Relaxed structures: TiPt2Zn2

Films of TiPt2Zn2 were cut with (001), (100) or (110) faces. Each has the bulk's composition, and bare surfaces. Indices refer to the conventional cell of the ordered crystal (C2/m). On the tetragonal axes of the simpler crystal in which Zn and Pt aren't told apart, (001) is of the type {110}, (100) is of the type {100} and (110) is of the type {101}. The in-plane lattice was held at the bulk's, and all atoms relaxed.

TiPt2Zn2 (C2/m), relaxed in PBEsol:
{"group": "C2/m", "cell": {"a": 8.409, "b": 3.875, "c": 6.086, "beta": 133.46}, "sites": [["Pt", "4i", 0.0902, 0.5, 0.8036], ["Ti", "2a", 0, 0, 0], ["Zn", "4i", 0.1926, 0, 0.5998]]}

The (001) surface of TiPt2Zn2 (C2/m), 13.3 Å film, relaxed in r2SCAN:
15
Lattice="3.8862 0 0 -1.9431 4.2077 0 0 0 25.369" pbc="T T F"
Zn 0 1.228 6.453
Pt 1.943 2.758 7.425
Ti 1.943 0.086 8.024
Pt 0 1.626 9.155
Zn 1.943 3.351 10.003
Zn 1.943 0.895 10.858
Pt 0 2.621 11.837
Ti 1.943 4.172 12.684
Pt 1.943 1.514 13.532
Zn 0 3.24 14.511
Zn 0 0.784 15.366
Pt 1.943 2.509 16.213
Ti 0 4.049 17.345
Pt 0 1.377 17.944
Zn 1.943 2.907 18.916

The (001) surface of TiPt2Zn2 (C2/m), 13.3 Å film, relaxed in PBEsol:
15
Lattice="3.8746 0 0 -1.9373 4.2047 0 0 0 25.369" pbc="T T F"
Zn 0 1.173 6.527
Pt 1.937 2.724 7.49
Ti 1.937 0.059 8.088
Pt 0 1.618 9.201
Zn 1.937 3.342 10.039
Zn 1.937 0.881 10.88
Pt 0 2.612 11.851
Ti 1.937 4.169 12.684
Pt 1.937 1.52 13.518
Zn 0 3.252 14.489
Zn 0 0.791 15.33
Pt 1.937 2.514 16.168
Ti 0 4.073 17.281
Pt 0 1.408 17.879
Zn 1.937 2.959 18.842

The (100) surface of TiPt2Zn2 (C2/m), 9.2 Å film, relaxed in r2SCAN:
15
Lattice="6.1148 0 0 0 3.8862 0 0 0 21.4539" pbc="T T F"
Zn 5.689 1.943 6.575
Pt 1.119 0 7.36
Ti 2.889 1.943 7.494
Pt 4.518 0 7.962
Zn 0.446 1.943 8.987
Zn 2.312 0 9.577
Pt 4.1 1.943 10.011
Ti 5.813 0 10.727
Pt 1.41 1.943 11.443
Zn 3.199 0 11.877
Zn 5.064 1.943 12.467
Pt 0.992 0 13.491
Ti 2.621 1.943 13.96
Pt 4.391 0 14.094
Zn 5.936 1.943 14.879

The (100) surface of TiPt2Zn2 (C2/m), 9.2 Å film, relaxed in PBEsol:
15
Lattice="6.0863 0 0 0 3.8746 0 0 0 21.4539" pbc="T T F"
Zn 5.615 1.937 6.605
Pt 1.077 0 7.379
Ti 2.846 1.937 7.541
Pt 4.472 0 8.012
Zn 0.417 1.937 9
Zn 2.272 0 9.59
Pt 4.058 1.937 10.024
Ti 5.785 0 10.727
Pt 1.427 1.937 11.43
Zn 3.212 0 11.864
Zn 5.067 1.937 12.453
Pt 1.013 0 13.441
Ti 2.638 1.937 13.913
Pt 4.407 0 14.075
Zn 5.956 1.937 14.849

The (110) surface of TiPt2Zn2 (C2/m), 9.8 Å film, relaxed in r2SCAN:
15
Lattice="4.6347 -0.0131 0 -0.8417 4.8095 0 0 0 22.2244" pbc="T T F"
Pt 0.503 1.896 6.68
Zn 3.798 4.104 6.92
Ti 2.941 1.475 7.808
Zn 1.346 3.613 8.405
Pt 0.744 0.877 9.247
Pt 3.599 3.017 9.749
Zn 3.029 0.439 10.452
Ti 1.38 2.622 11.112
Zn -0.269 4.805 11.772
Pt 3.796 2.213 12.476
Pt 2.016 4.366 12.977
Zn 1.415 1.631 13.82
Ti -0.181 3.768 14.416
Zn 3.597 1.127 15.304
Pt 2.257 3.347 15.544

The (110) surface of TiPt2Zn2 (C2/m), 9.8 Å film, relaxed in PBEsol:
15
Lattice="4.6296 0.0001 0 -0.8272 4.7523 0 0 0 22.2244" pbc="T T F"
Pt 0.523 1.809 6.707
Zn 3.786 4.002 6.967
Ti 2.947 1.414 7.826
Zn 1.356 3.537 8.42
Pt 0.741 0.854 9.258
Pt 3.611 2.981 9.751
Zn 3.022 0.436 10.457
Ti 1.386 2.596 11.112
Zn 0.577 0.004 11.767
Pt 3.79 2.211 12.473
Pt 2.031 4.337 12.967
Zn 1.416 1.655 13.804
Ti -0.175 3.778 14.398
Zn 3.616 1.19 15.258
Pt 2.248 3.383 15.518
